Relaxed structures: CuBC4N4

In CuBC4N4, a fraction x of the Cu atoms was replaced by Ag. Every composition used one cell of 20 atoms with 2 of these sites, and the atoms and the lattice relaxed.

CuBC4N4 (P-43m), relaxed in HSE06 (VASP):
{"group": "P-43m", "cell": {"a": 5.441}, "sites": [["B", "1b", 0.5, 0.5, 0.5], ["C", "4e", 0.332, 0.332, 0.332], ["Cu", "1a", 0, 0, 0], ["N", "4e", 0.2098, 0.2098, 0.2098]]}

CuBC4N4 (P-43m), relaxed in SCAN+rVV10 (VASP):
{"group": "P-43m", "cell": {"a": 5.357}, "sites": [["B", "1b", 0.5, 0.5, 0.5], ["C", "4e", 0.3302, 0.3302, 0.3302], ["Cu", "1a", 0, 0, 0], ["N", "4e", 0.2058, 0.2058, 0.2058]]}

CuBC4N4 (P-43m), relaxed in revTPSS (VASP):
{"group": "P-43m", "cell": {"a": 5.438}, "sites": [["B", "1b", 0.5, 0.5, 0.5], ["C", "4e", 0.3311, 0.3311, 0.3311], ["Cu", "1a", 0, 0, 0], ["N", "4e", 0.2077, 0.2077, 0.2077]]}

CuAgB2C8N8 (F-43m), unstable to distortion according to a learned potential, relaxed in PBEsol (VASP):
{"group": "F-43m", "cell": {"a": 11.057}, "sites": [["Ag", "4a", 0, 0, 0], ["B", "4c", 0.25, 0.25, 0.25], ["B", "4d", 0.25, 0.25, 0.75], ["C", "16e", 0.1657, 0.1657, 0.3343], ["C", "16e", 0.1691, 0.1691, 0.8309], ["Cu", "4b", 0, 0, 0.5], ["N", "16e", 0.1046, 0.1046, 0.3954], ["N", "16e", 0.1087, 0.1087, 0.8913]]}

CuAgB2C8N8 (F-43m), unstable to distortion according to a learned potential, relaxed in r2SCAN (VASP):
{"group": "F-43m", "cell": {"a": 11.119}, "sites": [["Ag", "4a", 0, 0, 0], ["B", "4c", 0.25, 0.25, 0.25], ["B", "4d", 0.25, 0.25, 0.75], ["C", "16e", 0.166, 0.166, 0.334], ["C", "16e", 0.1694, 0.1694, 0.8306], ["Cu", "4b", 0, 0, 0.5], ["N", "16e", 0.1056, 0.1056, 0.3944], ["N", "16e", 0.1097, 0.1097, 0.8903]]}

CuAgB2C8N8 (F-43m), unstable to distortion according to a learned potential, relaxed in SCAN+rVV10 (VASP):
{"group": "F-43m", "cell": {"a": 11.048}, "sites": [["Ag", "4a", 0, 0, 0], ["B", "4c", 0.25, 0.25, 0.25], ["B", "4d", 0.25, 0.25, 0.75], ["C", "16e", 0.1658, 0.1658, 0.3342], ["C", "16e", 0.1693, 0.1693, 0.8307], ["Cu", "4b", 0, 0, 0.5], ["N", "16e", 0.1051, 0.1051, 0.3949], ["N", "16e", 0.1093, 0.1093, 0.8907]]}

CuAgB2C8N8 (F-43m), unstable to distortion according to a learned potential, relaxed in revTPSS (VASP):
{"group": "F-43m", "cell": {"a": 11.215}, "sites": [["Ag", "4a", 0, 0, 0], ["B", "4c", 0.25, 0.25, 0.25], ["B", "4d", 0.25, 0.25, 0.75], ["C", "16e", 0.1664, 0.1664, 0.3336], ["C", "16e", 0.1696, 0.1696, 0.8304], ["Cu", "4b", 0, 0, 0.5], ["N", "16e", 0.1063, 0.1063, 0.3937], ["N", "16e", 0.1101, 0.1101, 0.8899]]}

AgBC4N4 (P-43m), relaxed in SCAN+rVV10 (VASP):
{"group": "P-43m", "cell": {"a": 5.693}, "sites": [["Ag", "1a", 0, 0, 0], ["B", "1b", 0.5, 0.5, 0.5], ["C", "4e", 0.3402, 0.3402, 0.3402], ["N", "4e", 0.2232, 0.2232, 0.2232]]}
